Relaxed structures: Pb2MgSbBi

In Pb2MgSbBi, every Bi atom was replaced by P or As. Each began in the structure of Pb2MgSbBi, and the atoms and the lattice relaxed within its symmetry.

Pb2MgSbBi (Cmc21), relaxed in HSE06 (VASP):
{"group": "Cmc2_1", "cell": {"a": 4.78, "b": 17.671, "c": 7.57}, "sites": [["Bi", "4a", 0, 0.1822, 0.2334], ["Mg", "4a", 0, 0.4059, 0.8388], ["Pb", "4a", 0, 0.0295, 0.0145], ["Pb", "4a", 0, 0.1881, 0.655], ["Sb", "4a", 0, 0.434, 0.2177]]}

Pb2MgSbBi (Cmc21), relaxed in PBEsol (VASP):
{"group": "Cmc2_1", "cell": {"a": 4.806, "b": 17.639, "c": 7.147}, "sites": [["Bi", "4a", 0, 0.1841, 0.2136], ["Mg", "4a", 0, 0.404, 0.8301], ["Pb", "4a", 0, 0.0231, 0.0168], ["Pb", "4a", 0, 0.1901, 0.6655], ["Sb", "4a", 0, 0.4299, 0.2334]]}

Pb2MgSbP (Cmc21), relaxed in HSE06 (VASP):
{"group": "Cmc2_1", "cell": {"a": 4.477, "b": 16.353, "c": 7.76}, "sites": [["Mg", "4a", 0, 0.401, 0.8411], ["P", "4a", 0, 0.1679, 0.256], ["Pb", "4a", 0, 0.0365, 0.0237], ["Pb", "4a", 0, 0.208, 0.6191], ["Sb", "4a", 0, 0.4239, 0.2194]]}

Pb2MgSbP (Cmc21), relaxed in PBEsol (VASP):
{"group": "Cmc2_1", "cell": {"a": 4.449, "b": 16.145, "c": 7.598}, "sites": [["Mg", "4a", 0, 0.4025, 0.8419], ["P", "4a", 0, 0.1691, 0.2504], ["Pb", "4a", 0, 0.034, 0.0198], ["Pb", "4a", 0, 0.2143, 0.6175], ["Sb", "4a", 0, 0.4187, 0.2297]]}

Pb2MgSbP (Cmc21), relaxed in r2SCAN (VASP):
{"group": "Cmc2_1", "cell": {"a": 4.47, "b": 16.401, "c": 7.798}, "sites": [["Mg", "4a", 0, 0.4011, 0.842], ["P", "4a", 0, 0.1681, 0.2574], ["Pb", "4a", 0, 0.0386, 0.0219], ["Pb", "4a", 0, 0.2086, 0.6207], ["Sb", "4a", 0, 0.4249, 0.2175]]}

Pb2MgSbAs (Cmc21), relaxed in PBEsol (VASP):
{"group": "Cmc2_1", "cell": {"a": 4.546, "b": 16.545, "c": 7.519}, "sites": [["As", "4a", 0, 0.1745, 0.2444], ["Mg", "4a", 0, 0.4019, 0.8388], ["Pb", "4a", 0, 0.0323, 0.0174], ["Pb", "4a", 0, 0.2061, 0.631], ["Sb", "4a", 0, 0.4239, 0.2277]]}

Pb2MgSbAs (Cmc21), relaxed in r2SCAN (VASP):
{"group": "Cmc2_1", "cell": {"a": 4.546, "b": 16.728, "c": 7.779}, "sites": [["As", "4a", 0, 0.1743, 0.2539], ["Mg", "4a", 0, 0.4008, 0.8407], ["Pb", "4a", 0, 0.0384, 0.0197], ["Pb", "4a", 0, 0.2022, 0.6322], ["Sb", "4a", 0, 0.4305, 0.2129]]}
